Relaxed structures: Pb3O4

In Pb3O4, one O atom in 16 (3-fold site) was replaced by Be or Al. All runs used one cell of 28 atoms, in which the atoms and the lattice relaxed.

Be substituting for O (3-fold site) in Pb3O4 (Pbam), 1 in 16, relaxed in HSE06:
28
Lattice="0 0 6.9397 7.004 0.0998 3.4698 0.1489 10.1446 0" pbc="T T T"
Pb 0.297 3.203 1.778
O 2.497 4.249 1.763
Pb 3.385 8.234 1.765
O 1.11 9.071 1.92
O 1.08 1.881 3.47
O 4.524 3.119 3.47
Pb 3.541 5.145 3.47
O 2.503 6.998 3.47
O 6.071 8.366 3.47
O 1.11 9.071 5.02
Pb 0.297 3.203 5.161
O 2.497 4.249 5.176
O 4.598 6.039 5.184
Pb 3.385 8.234 5.175
O 5.867 1.105 5.265
Pb 3.823 2.046 5.257
Pb 6.907 7.15 5.25
Be 1.738 1.676 6.94
O 4.621 3.335 6.94
Pb 3.55 5.187 6.94
O 2.506 7.047 6.94
O 5.909 8.345 6.94
Pb 0.234 10.035 6.94
Pb 7.044 10.238 6.94
O 5.867 1.105 8.614
Pb 3.823 2.046 8.622
Pb 6.907 7.15 8.629
O 4.598 6.039 8.695

Be substituting for O (3-fold site) in Pb3O4 (Pbam), 1 in 16, relaxed in PBEsol:
28
Lattice="0 0 6.9678 6.7707 0.0934 3.4839 0.1351 10.1171 0" pbc="T T T"
Pb 0.061 3.172 1.803
O 2.352 4.242 1.768
Pb 0.099 6.984 1.785
Pb 3.475 8.24 1.768
O 1.152 9.087 1.896
O 1.071 1.913 3.484
O 4.391 3.087 3.484
Pb 3.428 5.139 3.484
O 2.424 7.029 3.484
O 5.836 8.249 3.484
O 1.152 9.087 5.072
Pb 0.061 3.172 5.164
O 2.352 4.242 5.199
O 4.537 6.006 5.208
Pb 0.099 6.984 5.183
Pb 3.475 8.24 5.2
O 5.593 1.09 5.301
Pb 3.503 2.044 5.26
Be 1.533 1.76 6.968
O 4.47 3.284 6.968
Pb 3.433 5.178 6.968
O 2.432 7.083 6.968
O 5.731 8.246 6.968
Pb 0.163 9.994 6.968
Pb 6.819 10.188 6.968
O 5.593 1.09 8.635
Pb 3.503 2.044 8.676
O 4.537 6.006 8.728

Be substituting for O (3-fold site) in Pb3O4 (Pbam), 1 in 16, relaxed in r2SCAN:
28
Lattice="0 0 6.9739 6.9055 0.0975 3.4869 0.1437 10.1297 0" pbc="T T T"
Pb 0.177 3.194 1.796
O 2.432 4.249 1.773
Pb 3.438 8.254 1.772
O 1.133 9.069 1.917
O 1.072 1.906 3.487
O 4.476 3.105 3.487
Pb 3.499 5.147 3.487
O 2.484 7.026 3.487
O 5.975 8.286 3.487
O 1.133 9.069 5.057
Pb 0.177 3.194 5.178
O 2.432 4.249 5.201
O 4.583 6.034 5.213
Pb 3.438 8.254 5.202
O 5.744 1.098 5.301
Pb 3.673 2.042 5.272
Pb 6.905 7.094 5.276
Be 1.629 1.712 6.974
O 4.553 3.307 6.974
Pb 3.502 5.189 6.974
O 2.484 7.084 6.974
O 5.842 8.274 6.974
Pb 0.197 10 6.974
Pb 6.947 10.206 6.974
O 5.744 1.098 8.647
Pb 3.673 2.042 8.675
O 4.583 6.034 8.735
Pb 6.905 7.094 8.672

Be substituting for O (3-fold site) in Pb3O4 (Pbam), 1 in 16, relaxed in r2SCAN+SOC:
28
Lattice="0 0 6.952 6.9354 0.1004 3.476 0.1489 10.1037 0" pbc="T T T"
Pb 0.221 3.203 1.782
O 2.446 4.247 1.764
Pb 3.43 8.243 1.769
O 1.128 9.038 1.913
O 1.069 1.891 3.476
O 4.476 3.078 3.476
Pb 3.513 5.135 3.476
O 2.498 7.017 3.476
O 6.025 8.287 3.476
O 1.128 9.038 5.039
Pb 0.221 3.203 5.17
O 2.446 4.247 5.188
O 4.594 6.027 5.194
Pb 3.43 8.243 5.183
O 5.761 1.079 5.274
Pb 3.711 2.02 5.264
Pb 6.917 7.079 5.255
Be 1.666 1.711 6.952
O 4.572 3.296 6.952
Pb 3.524 5.18 6.952
O 2.504 7.076 6.952
O 5.872 8.246 6.952
Pb 0.226 9.987 6.952
Pb 6.966 10.184 6.952
O 5.761 1.079 8.63
Pb 3.711 2.02 8.64
Pb 6.917 7.079 8.649
O 4.594 6.027 8.71
